Relaxed structures: PtPd6Au2

Films of PtPd6Au2 with (100) faces were cut to different thicknesses. Each has the bulk's composition, and bare surfaces. Indices refer to the conventional cell of the ordered crystal (C2/m). The in-plane lattice was held at the bulk's, and all atoms relaxed.

PtPd6Au2 (C2/m), relaxed in PBEsol:
{"group": "C2/m", "cell": {"a": 8.778, "b": 3.924, "c": 8.318, "beta": 108.42}, "sites": [["Au", "4i", 0.1673, 0.5, 0.5584], ["Pd", "4i", 0.0019, 0, 0.6712], ["Pd", "4i", 0.1628, 0.5, 0.2165], ["Pd", "4i", 0.1682, 0.5, 0.8918], ["Pt", "2a", 0, 0, 0]]}

The (100) surface of PtPd6Au2 (C2/m), 4.2 Å film, relaxed in r2SCAN:
9
Lattice="3.9537 0 0 0 8.3959 0 0 0 15.8015" pbc="T T F"
Au 0 2.797 6.487
Pd 0 5.612 6.599
Pd 0 8.378 6.599
Pd 1.977 1.399 7.901
Pd 1.977 4.196 7.901
Pt 1.977 6.995 7.901
Pd 0 5.612 9.203
Pd 0 8.378 9.203
Au 0 2.797 9.315

The (100) surface of PtPd6Au2 (C2/m), 4.2 Å film, relaxed in PBEsol:
9
Lattice="3.9244 0 0 0 8.3177 0 0 0 15.8015" pbc="T T F"
Au 0 2.771 6.504
Pd 0 5.561 6.607
Pd 0 8.3 6.607
Pd 1.962 1.384 7.901
Pd 1.962 4.159 7.901
Pt 1.962 6.93 7.901
Pd 0 5.561 9.194
Pd 0 8.3 9.195
Au 0 2.771 9.298

The (100) surface of PtPd6Au2 (C2/m), 8.3 Å film, relaxed in r2SCAN:
18
Lattice="3.9537 0 0 0 8.3959 0 0 0 19.9655" pbc="T T F"
Au 0 2.761 6.461
Pd 0 5.6 6.626
Pd 0 8.339 6.59
Pd 1.977 1.361 7.814
Pd 1.977 4.193 7.807
Pt 1.977 6.98 7.857
Au 0 2.812 9.278
Pd 0 5.604 9.304
Pd 0 8.347 9.288
Au 1.977 1.382 10.687
Pd 1.977 4.243 10.677
Pd 1.977 6.986 10.662
Pt 0 5.61 12.108
Pd 0 0.001 12.159
Pd 0 2.833 12.151
Pd 1.977 6.99 13.339
Pd 1.977 4.251 13.375
Au 1.977 1.433 13.505

The (100) surface of PtPd6Au2 (C2/m), 8.3 Å film, relaxed in PBEsol:
18
Lattice="3.9244 0 0 0 8.3177 0 0 0 19.9655" pbc="T T F"
Au 0 2.749 6.496
Pd 0 8.273 6.617
Pd 0 5.555 6.654
Pd 1.962 1.356 7.833
Pd 1.962 4.163 7.836
Pt 1.962 6.922 7.875
Au 0 2.785 9.285
Pd 0 5.554 9.314
Pd 0 8.276 9.294
Au 1.962 1.37 10.68
Pd 1.962 4.197 10.672
Pd 1.962 6.919 10.652
Pd 0 2.799 12.133
Pt 0 5.55 12.091
Pd 0 8.309 12.13
Pd 1.962 4.2 13.349
Pd 1.962 6.917 13.312
Au 1.962 1.406 13.469

The (100) surface of PtPd6Au2 (C2/m), 12.5 Å film, relaxed in r2SCAN:
27
Lattice="3.9537 0 0 0 8.3959 0 0 0 24.1296" pbc="T T F"
Au 0 2.762 6.436
Pd 0 5.598 6.626
Pd 0 8.331 6.575
Pd 1.977 1.355 7.782
Pd 1.977 4.188 7.794
Pt 1.977 6.973 7.849
Au 0 2.801 9.246
Pd 0 5.592 9.303
Pd 0 8.334 9.265
Au 1.977 1.365 10.65
Pd 1.977 4.223 10.68
Pd 1.977 6.962 10.674
Pd 0 2.825 12.064
Pt 0 5.595 12.065
Pd 0 8.364 12.065
Au 1.977 1.428 13.479
Pd 1.977 4.227 13.455
Pd 1.977 6.966 13.45
Pd 0 5.598 14.826
Pd 0 2.855 14.865
Au 0 8.388 14.884
Pd 1.977 1.439 16.348
Pt 1.977 4.217 16.281
Pd 1.977 7.001 16.336
Pd 0 5.592 17.504
Pd 0 2.859 17.555
Au 0 0.031 17.694

The (100) surface of PtPd6Au2 (C2/m), 12.5 Å film, relaxed in PBEsol:
27
Lattice="3.9244 0 0 0 8.3177 0 0 0 24.1296" pbc="T T F"
Au 0 2.752 6.492
Pd 0 8.268 6.621
Pd 0 5.554 6.667
Pd 1.962 1.352 7.821
Pd 1.962 4.162 7.84
Pt 1.962 6.917 7.882
Au 0 2.781 9.275
Pd 0 5.547 9.327
Pd 0 8.268 9.288
Au 1.962 1.36 10.664
Pd 1.962 4.186 10.693
Pd 1.962 6.904 10.68
Pd 0 2.799 12.069
Pt 0 5.543 12.065
Pd 0 8.286 12.06
Pd 1.962 6.899 13.437
Au 1.962 1.408 13.466
Pd 1.962 4.181 13.45
Pd 0 2.817 14.842
Pd 0 5.538 14.803
Au 0 8.304 14.855
Pt 1.962 4.168 16.247
Pd 1.962 1.415 16.308
Pd 1.962 6.923 16.29
Pd 0 2.817 17.508
Pd 0 5.531 17.463
Au 0 0.015 17.637

The (100) surface of PtPd6Au2 (C2/m), 16.7 Å film, relaxed in r2SCAN:
36
Lattice="3.9537 0 0 0 8.3959 0 0 0 28.2937" pbc="T T F"
Au 0 2.766 6.417
Pd 0 5.597 6.608
Pd 0 8.33 6.555
Pd 1.977 1.355 7.758
Pd 1.977 4.186 7.777
Pt 1.977 6.97 7.829
Au 0 2.802 9.228
Pd 0 8.33 9.241
Pd 0 5.591 9.287
Au 1.977 1.362 10.625
Pd 1.977 4.218 10.672
Pd 1.977 6.957 10.658
Pd 0 2.82 12.049
Pt 0 5.584 12.048
Pd 0 8.353 12.037
Au 1.977 1.418 13.446
Pd 1.977 6.952 13.429
Pd 1.977 4.213 13.461
Pd 0 5.575 14.833
Au 0 8.371 14.848
Pd 0 2.837 14.865
Pt 1.977 4.205 16.246
Pd 1.977 6.969 16.245
Pd 1.977 1.436 16.257
Pd 0 2.832 17.635
Pd 0 5.571 17.622
Au 0 0.031 17.669
Pd 1.977 4.198 19.007
Pd 1.977 1.459 19.052
Au 1.977 6.987 19.065
Pd 0 0.038 20.536
Pt 0 2.819 20.465
Pd 0 5.603 20.516
Pd 1.977 1.459 21.738
Pd 1.977 4.192 21.685
Au 1.977 7.022 21.877

The (100) surface of PtPd6Au2 (C2/m), 16.7 Å film, relaxed in PBEsol:
36
Lattice="3.9244 0 0 0 8.3177 0 0 0 28.2937" pbc="T T F"
Au 0 2.752 6.494
Pd 0 8.265 6.622
Pd 0 5.552 6.67
Pd 1.962 1.351 7.82
Pd 1.962 4.158 7.843
Pt 1.962 6.914 7.884
Au 0 2.781 9.276
Pd 0 5.546 9.33
Pd 0 8.265 9.287
Au 1.962 1.357 10.66
Pd 1.962 4.181 10.702
Pd 1.962 6.899 10.685
Pd 0 2.796 12.072
Pt 0 5.535 12.067
Pd 0 8.279 12.054
Pd 1.962 6.891 13.434
Au 1.962 1.403 13.454
Pd 1.962 4.174 13.467
Pd 0 5.524 14.826
Au 0 8.294 14.84
Pd 0 2.807 14.86
Pd 1.962 1.419 16.24
Pt 1.962 4.163 16.227
Pd 1.962 6.902 16.221
Au 0 0.023 17.634
Pd 0 2.799 17.609
Pd 0 5.517 17.592
Pd 1.962 1.433 19.007
Pd 1.962 4.152 18.964
Au 1.962 6.917 19.017
Pt 0 2.784 20.41
Pd 0 0.029 20.474
Pd 0 5.539 20.451
Pd 1.962 4.146 21.624
Pd 1.962 1.432 21.672
Au 1.962 6.945 21.799
